Monoclinic Pd8Zn3 from first principles

This crystal was derived from Pd8Cu3 (C2/m) by replacing Cu by Zn.

VASP relaxed the cell in r2SCAN, with PBE PAW potentials (Zn, Pd), a 500 eV cutoff, Gaussian smearing of 0.1 eV. A copy was also relaxed with PBEsol (VASP) and the machine-learned potential SevenNet-0.

Computing times, on virtual CPUs of a shared Intel Xeon server
Method | k-points | One run
r2SCAN (VASP) | 10×10×4 | 8.3 min on 16 CPUs
PBEsol (VASP) | 10×10×4 | 2.4 min on 8 CPUs
SevenNet-0 | n/a | under 1 s on 1 CPU
One run is the wall time to compute the 11-atom cell from scratch, at fixed geometry with those k-points, plus any analysis of its bands, orbitals and charges, which differs between methods.

The density of states is a broadened average over interpolated bands, and can be 20% or more from the value at the Fermi level itself.

The crystal is monoclinic (C2/m). Its primitive cell in fractional coordinates:
a, b, c = 4.729, 4.729, 10.11 Å; α, β, γ = 104.65°, 104.65°, 47.59°
Zn 0 0 0
Zn 0.0937 0.0937 0.6421
Zn 0.9063 0.9063 0.3579
Pd 0.1843 0.1843 0.2751
Pd 0.8157 0.8157 0.7249
Pd 0.2776 0.2776 0.9112
Pd 0.7224 0.7224 0.0888
Pd 0.3685 0.3685 0.5438
Pd 0.6315 0.6315 0.4562
Pd 0.454 0.454 0.1829
Pd 0.546 0.546 0.8171

Formation energy (eV/atom): r2SCAN gives −0.359, PBEsol gives −0.339, SevenNet-0 gives −0.355
Volume per atom (Å³): r2SCAN gives 14.59, PBEsol gives 14.22, SevenNet-0 gives 15.07
Bulk modulus (GPa): SevenNet-0 gives 156
Density of states within 0.4 eV of E_F (states/eV per atom): r2SCAN gives 0.72, PBEsol gives 0.78

It has no band gap in r2SCAN, and the states at the Fermi level are mainly Pd d.

At 0 K, SevenNet-0 finds no imaginary vibration in a supercell of 44 atoms.